Triclinic Al3Ga2NP4 from first principles

This crystal was derived from Al5NP4 (I-4; itself made from AlP by substitution) by replacing 40% of the Al by Ga in an ordered pattern.

Method
Structure relaxed by HSE06 in the program VASP. Relaxed separately: r2SCAN (VASP) and the machine-learned potential MACE-MPA-0+D3(BJ).

Computing times, on virtual CPUs of a shared AMD EPYC server
Method | k-points | One run
HSE06 (VASP) | 3×3×3 | 15 min on 16 CPUs
r2SCAN (VASP) | 5×5×5 | 3.9 min on 6 CPUs
r2SCAN+D4 (VASP) | 5×5×5 | 6.5 min on 2 CPUs
TASK (VASP) | 5×5×5 | 5.8 min on 2 CPUs
PBE0 (VASP) | 3×3×3 | 4.8 min on 16 CPUs
MACE-MPA-0+D3(BJ) | n/a | under 1 s on 1 CPU
One run is the wall time to compute the 10-atom cell from scratch, at fixed geometry with those k-points, plus any analysis of its bands, orbitals and charges, which differs between methods. Semilocal runs correct the energies, forces and stresses of HSE06 (VASP) for a coarse k-mesh, and a single run's time leaves them out.

The formation energy's elemental references include orthorhombic P. The HSE06 k-mesh is coarse, which can put its gap about 0.05 eV off.

Properties
Band gap (eV): HSE06 gives 2.28, r2SCAN gives 1.89
Formation energy (eV/atom): HSE06 gives −0.675, r2SCAN gives −0.713, MACE-MPA-0+D3(BJ) gives −0.590
Volume per atom (Å³): HSE06 gives 17.89, r2SCAN gives 17.93, MACE-MPA-0+D3(BJ) gives 17.79
Bulk modulus (GPa): MACE-MPA-0+D3(BJ) gives 106

In HSE06 the gap is indirect; the valence edge is mainly P p. The tight-binding model GFN1-xTB disagrees on the volume per atom, giving 19.64 Å³. PBE0 typically makes a semiconductor's gap 0.5 eV too wide. The hybrid PBE0 in the program VASP disagrees on the band gap, giving 2.98 eV.

Stability
At 0 K, MACE-MPA-0+D3(BJ) finds no imaginary vibration in a supercell of 80 atoms. Its HSE06 energy of mixing from Al5NP4 and Ga5NP4 in the I-4 structure is −20 meV/atom.

Structure
The crystal is triclinic (P1). Its primitive cell in fractional coordinates:
a, b, c = 6.403, 6.404, 6.402 Å; α, β, γ = 99.68°, 99.54°, 131.69°
N 0.492 0.494 0.9945
Al 0.5343 0.624 0.74
Al 0.3766 0.1174 0.911
Al 0.2033 0.4631 0.0866
Ga 0.8948 0.8035 0.2683
Ga 0.7486 0.2481 0.4996
P 0.2895 0.8944 0.1846
P 0.1063 0.295 0.3934
P 0.898 0.7098 0.6086
P 0.7067 0.1008 0.8133